Tetragonal Ti2VIr3 from first principles

The starting structure is a calculated one from the Alexandria database (agm003435857).

How was it computed?
Structure relaxed by PBEsol in our DFT code. Relaxed separately: the hybrid HSE06 (our DFT code).

Computing times, on virtual CPUs of a shared AMD EPYC server
Method | k-points | One run
PBEsol (our DFT code) | 13×13×4 | 32 s on 1 CPU
r2SCAN (our DFT code) | 13×13×4 | 41 s on 1 CPU
mBEEF (VASP) | 13×13×4 | not given
HSE06 (our DFT code) | 11×11×3 | 29 s on 4 CPUs
HISS (our DFT code) | 11×11×3 | 31 s on 4 CPUs
PBEsol+DMFT (w2dynamics) | 16×16×4 | not given
One run is the wall time to compute the 6-atom cell from scratch, at fixed geometry with those k-points, plus any analysis of its bands, orbitals and charges, which differs between methods. DMFT's k-points and times are for primitive cells, which can have fewer atoms, and one run covers its bands and all the iterations of its loop.

The plasma energy is the unscreened one, from the bands' slopes on the Fermi surface, which was sampled on a fine grid of its own, and not on the k-mesh. It is not the plasmon's energy, which is shifted by transitions between bands. Among metals that have been measured, Drude fits to optical data mostly come within 10% of such values for simple and noble metals. They are up to about 40% lower for transition metals and their compounds, and lower still for strongly correlated ones. The mean over directions is a root mean square. Spin-orbit coupling can matter with Ir: in tests on metals with 5d elements, it lowered the plasma energy by 5% typically and 17% at most. The product ρλ of resistivity and mean free path follows from the Fermi surface alone, which was sampled on a fine grid of its own, and not on the k-mesh. It assumes one mean free path λ for all electrons, and gives neither ρ nor λ by itself. The smaller it is, the less resistivity a thin film's or wire's surfaces add. As a guide to real films it is rough: among metals that have been measured, fits to resistivity against thickness match it for some, and are larger for most, at times tenfold. The mean over directions is a harmonic one. Spin-orbit coupling can matter with Ir: in tests on W and Pt, it raised ρλ by 10 to 25%. HSE06 tends to make a metal's bands too wide and its moments too large, so a GGA is often nearer to measurement.

What does the calculation predict?
Method | Formation energy (eV/atom) | Volume per atom (Å³) | Drude plasma energy (mean over directions), in eV | Resistivity times mean free path, ρλ (mean over directions), in 10⁻¹⁶ Ω m²
PBEsol | −0.701 | 14.22 | 5.63 | 7.09
HSE06 | −0.834 | 14.30 | n/a | n/a

It has no band gap in PBEsol, and the states at the Fermi level are mainly Ti d, V d and Ir d. It has none in HSE06 or HISS either. BLYP in the program VASP disagrees on the volume per atom, giving 15.37 Å³. Dynamical mean-field theory (PBEsol+DMFT in w2dynamics; U = 3.7 eV and J = 0.57 eV on Ti d; U = 4.9 eV and J = 0.64 eV on V d) describes the paramagnet at 600 K. Such results depend on U and J. The paramagnet is a Fermi liquid. It has a mass enhancement of 1.2 and no large unscreened d moment.

What is known of its stability?
At 0 K, PBEsol finds an imaginary vibration in a supercell of 300 atoms, which may only come from too few k-points, though PBEsol in the program VASP finds no imaginary vibration at the zone centre.

Where are the atoms?
The crystal is tetragonal (P4/mmm). Its primitive cell in fractional coordinates:
a, b, c = 2.838, 2.838, 10.592 Å; α, β, γ = 90°, 90°, 90°
Ti 0 0 0.3322
Ti 0 0 0.6678
V 0 0 0
Ir 0.5 0.5 0.5
Ir 0.5 0.5 0.1602
Ir 0.5 0.5 0.8398